Relaxed structures: TiNbAlC

One point defect at a time was put into TiNbAlC: Al vacancy; Ti vacancy; C interstitial. The perfect cell has 32 atoms. Its lattice was held, and the atoms relaxed.

A neutral Al vacancy in TiNbAlC (P-3m1), 32-atom cell, relaxed in r2SCAN (VASP):
{"group": "P3m1", "cell": {"a": 6.156, "c": 13.863}, "sites": [["Al", "1c", "2/3", "1/3", 0.2467], ["Al", "3d", 0.0071, 0.5036, 0.7531], ["Al", "3d", 0.1663, 0.3326, 0.2457], ["C", "1b", "1/3", "2/3", 0.5062], ["C", "1b", "1/3", "2/3", 0.9997], ["C", "3d", 0.3329, 0.1665, 0.9966], ["C", "3d", 0.3351, 0.1676, 0.501], ["Nb", "1a", 0, 0, 0.4107], ["Nb", "1c", "2/3", "1/3", 0.5923], ["Nb", "3d", 0.0011, 0.5005, 0.4113], ["Nb", "3d", 0.1637, 0.3274, 0.5918], ["Ti", "1a", 0, 0, 0.0802], ["Ti", "1c", "2/3", "1/3", 0.9152], ["Ti", "3d", 0.1705, 0.341, 0.9169], ["Ti", "3d", 0.5008, 0.0017, 0.0819]]}

A neutral Al vacancy in TiNbAlC (P-3m1), 32-atom cell, relaxed in PBE (Quantum ESPRESSO):
{"group": "P3m1", "cell": {"a": 6.18, "c": 13.869}, "sites": [["Al", "1c", "2/3", "1/3", 0.2466], ["Al", "3d", 0.0038, 0.5019, 0.7533], ["Al", "3d", 0.1662, 0.3324, 0.2456], ["C", "1b", "1/3", "2/3", 0.506], ["C", "1b", "1/3", "2/3", 0.9994], ["C", "3d", 0.3329, 0.1665, 0.9969], ["C", "3d", 0.3349, 0.1675, 0.5012], ["Nb", "1a", 0, 0, 0.4117], ["Nb", "1c", "2/3", "1/3", 0.5914], ["Nb", "3d", 0.001, 0.5005, 0.412], ["Nb", "3d", 0.1641, 0.3282, 0.5911], ["Ti", "1a", 0, 0, 0.0799], ["Ti", "1c", "2/3", "1/3", 0.9158], ["Ti", "3d", 0.1699, 0.3398, 0.9169], ["Ti", "3d", 0.5007, 0.0014, 0.0813]]}

A neutral Ti vacancy in TiNbAlC (P-3m1), 32-atom cell, relaxed in r2SCAN (VASP):
{"group": "P3m1", "cell": {"a": 6.156, "c": 13.863}, "sites": [["Al", "1a", 0, 0, 0.7551], ["Al", "1c", "2/3", "1/3", 0.2459], ["Al", "3d", 0.0055, 0.5028, 0.7542], ["Al", "3d", 0.1629, 0.3257, 0.245], ["C", "1b", "1/3", "2/3", 0.0025], ["C", "1b", "1/3", "2/3", 0.5002], ["C", "3d", 0.3336, 0.1668, 0.5003], ["C", "3d", 0.3472, 0.1736, 0.9963], ["Nb", "1a", 0, 0, 0.4108], ["Nb", "1c", "2/3", "1/3", 0.5913], ["Nb", "3d", 0.0003, 0.5002, 0.4099], ["Nb", "3d", 0.1668, 0.3336, 0.5906], ["Ti", "1c", "2/3", "1/3", 0.9126], ["Ti", "3d", 0.1624, 0.3248, 0.9215], ["Ti", "3d", 0.5025, 0.005, 0.082]]}

A neutral Ti vacancy in TiNbAlC (P-3m1), 32-atom cell, relaxed in PBE (Quantum ESPRESSO):
{"group": "P3m1", "cell": {"a": 6.18, "c": 13.869}, "sites": [["Al", "1a", 0, 0, 0.7555], ["Al", "1c", "2/3", "1/3", 0.2456], ["Al", "3d", 0.0056, 0.5028, 0.7543], ["Al", "3d", 0.1627, 0.3254, 0.2448], ["C", "1b", "1/3", "2/3", 0.0024], ["C", "1b", "1/3", "2/3", 0.5002], ["C", "3d", 0.3336, 0.1668, 0.5003], ["C", "3d", 0.3465, 0.1733, 0.9966], ["Nb", "1a", 0, 0, 0.4114], ["Nb", "1c", "2/3", "1/3", 0.5906], ["Nb", "3d", 0.0001, 0.5001, 0.4106], ["Nb", "3d", 0.1668, 0.3337, 0.59], ["Ti", "1c", "2/3", "1/3", 0.9129], ["Ti", "3d", 0.1625, 0.325, 0.9218], ["Ti", "3d", 0.5027, 0.0053, 0.0814]]}

A neutral C interstitial in TiNbAlC (P-3m1), 32-atom cell, relaxed in r2SCAN (VASP):
{"group": "P3m1", "cell": {"a": 6.156, "c": 13.863}, "sites": [["Al", "1a", 0, 0, 0.2453], ["Al", "1b", "1/3", "2/3", 0.7555], ["Al", "3d", 0.0074, 0.5037, 0.2456], ["Al", "3d", 0.3332, 0.1666, 0.7547], ["C", "1c", "2/3", "1/3", 0.3145], ["C", "1c", "2/3", "1/3", 0.5089], ["C", "1c", "2/3", "1/3", 0.9993], ["C", "3d", 0.1667, 0.3335, 0.9993], ["C", "3d", 0.1676, 0.3351, 0.5015], ["Nb", "1a", 0, 0, 0.5911], ["Nb", "1b", "1/3", "2/3", 0.4108], ["Nb", "3d", 0.0031, 0.5016, 0.5925], ["Nb", "3d", 0.3398, 0.1699, 0.4105], ["Ti", "1a", 0, 0, 0.9162], ["Ti", "1b", "1/3", "2/3", 0.0827], ["Ti", "3d", 0.0004, 0.5002, 0.9164], ["Ti", "3d", 0.3329, 0.1665, 0.0807]]}

A neutral C interstitial in TiNbAlC (P-3m1), 32-atom cell, relaxed in PBE (Quantum ESPRESSO):
{"group": "P3m1", "cell": {"a": 6.18, "c": 13.869}, "sites": [["Al", "1b", "1/3", "2/3", 0.2455], ["Al", "1c", "2/3", "1/3", 0.7557], ["Al", "3d", 0.1669, 0.3337, 0.7548], ["Al", "3d", 0.3405, 0.1703, 0.2453], ["C", "1a", 0, 0, 0.3151], ["C", "1a", 0, 0, 0.5089], ["C", "1a", 0, 0, 0.9991], ["C", "3d", 0.5001, 0.0002, 0.9993], ["C", "3d", 0.501, 0.002, 0.5013], ["Nb", "1b", "1/3", "2/3", 0.5906], ["Nb", "1c", "2/3", "1/3", 0.4112], ["Nb", "3d", 0.1634, 0.3267, 0.4111], ["Nb", "3d", 0.3366, 0.1683, 0.5921], ["Ti", "1b", "1/3", "2/3", 0.9166], ["Ti", "1c", "2/3", "1/3", 0.0824], ["Ti", "3d", 0.1668, 0.3336, 0.0804], ["Ti", "3d", 0.3337, 0.1668, 0.9168]]}
